Hexagonal FeZn2Al6 from first principles

The starting structure is a calculated one from the Alexandria database (agm003501531).

How was it computed?
VASP relaxed the cell in r2SCAN, with PBE PAW potentials (Al, Fe, Zn), a 450 eV cutoff, Gaussian smearing of 0.1 eV. That geometry also served for the hybrid HSE06 (VASP). A copy was also relaxed with PBEsol (VASP) and the machine-learned potential PET-OMat-S.

Computing times, on virtual CPUs of a shared Intel Xeon server
Method | k-points | One run
r2SCAN (VASP) | 5×5×10 | not given
r2SCAN (GPAW) | 5×5×10 | 9.5 min on 2 CPUs
PBEsol (VASP) | 5×5×10 | not given
rMS-RPBEl (VASP) | 5×5×10 | not given
SCAN (VASP) | 5×5×10 | not given
HSE06 (VASP) | 6×6×10 | not given
PET-OMat-S | n/a | under 1 s on 1 CPU
PBEsol+DMFT (w2dynamics) | 14×6×6 | not given
One run is the wall time to compute the 9-atom cell from scratch, at fixed geometry with those k-points, plus any analysis of its bands, orbitals and charges, which differs between methods. HSE06 (VASP) takes its exact exchange from every second k-point along each axis. DMFT's k-points and times are for primitive cells, which can have fewer atoms, and one run covers its bands and all the iterations of its loop.

The properties listed below are for a state with no moment on Fe. HSE06 tends to make a metal's bands too wide and its moments too large, so a GGA is often nearer to measurement. The density of states is a broadened average over interpolated bands, and can be 20% or more from the value at the Fermi level itself. The k-mesh alone can make changes of about 3% in the density of states, so its trend here is hardly resolved.

What does the calculation predict?
Method | Formation energy (eV/atom) | Volume per atom (Å³) | Bulk modulus (GPa) | Density of states at E_F (states/eV per atom)
r2SCAN | −0.038 | 14.54 | n/a | 0.37
HSE06 | n/a | n/a | n/a | 0.29
PBEsol | −0.106 | 14.66 | n/a | 0.42
PET-OMat-S | −0.115 | 15.13 | 84 | n/a

It has no band gap in r2SCAN. It has none in HSE06 either. Dynamical mean-field theory (PBEsol+DMFT in w2dynamics; U = 6.6 eV and J = 0.82 eV on Fe d) describes the paramagnet at 600 K. Such results depend on U and J. The paramagnet is a Fermi liquid. It has a mass enhancement of 1.1 and no large unscreened d moment.

What is known of its stability?
At 0 K, PET-OMat-S finds no imaginary vibration in a supercell of 36 atoms.

Where are the atoms?
The crystal is hexagonal (P-62m). Its primitive cell in POSCAR format:
FeZn2Al6
1.0
-3.5448 6.1398 0
-3.5448 -6.1398 0
0 0 3.0071
Al Fe Zn
6 1 2
Direct
0.3635 0 0
0.6365 0.6365 0
0 0.3635 0
0.7318 0 0.5
0.2682 0.2682 0.5
0 0.7318 0.5
0 0 0
0.3333 0.6667 0.5
0.6667 0.3333 0.5